Relaxed structures: RbF

The outermost plane of Rb on both faces of a (001) film of RbF was replaced by K or Ag. The film has 8 atoms in its cell. They relaxed, at the in-plane lattice that an earlier step gave it.

A (001) film of RbF, about 11 Å thick, relaxed in LDA (GPAW):
8
Lattice="3.8656 0 0 0 3.8656 0 0 0 21.2012" pbc="T T F"
Rb 1.933 1.933 6.496
F 0 0 6.555
Rb 0 0 9.245
F 1.933 1.933 9.199
F 0 0 12.002
Rb 1.933 1.933 11.956
F 1.933 1.933 14.646
Rb 0 0 14.705

A (001) film of RbF, about 11 Å thick, with K for the outermost Rb, relaxed in LDA (GPAW):
8
Lattice="3.8656 0 0 0 3.8656 0 0 0 21.2069" pbc="T T F"
F 0 0 6.615
K 1.933 1.933 6.619
F 1.933 1.933 9.17
Rb 0 0 9.261
Rb 1.933 1.933 11.946
F 0 0 12.037
K 0 0 14.588
F 1.933 1.933 14.592

A (001) film of RbF, about 11 Å thick, with Ag for the outermost Rb, relaxed in LDA (GPAW):
8
Lattice="3.8656 0 0 0 3.8656 0 0 0 21.2069" pbc="T T F"
F 0 0 6.721
Ag 1.933 1.933 6.877
Rb 0 0 9.245
F 1.933 1.933 9.152
Rb 1.933 1.933 11.961
F 0 0 12.055
Ag 0 0 14.33
F 1.933 1.933 14.486
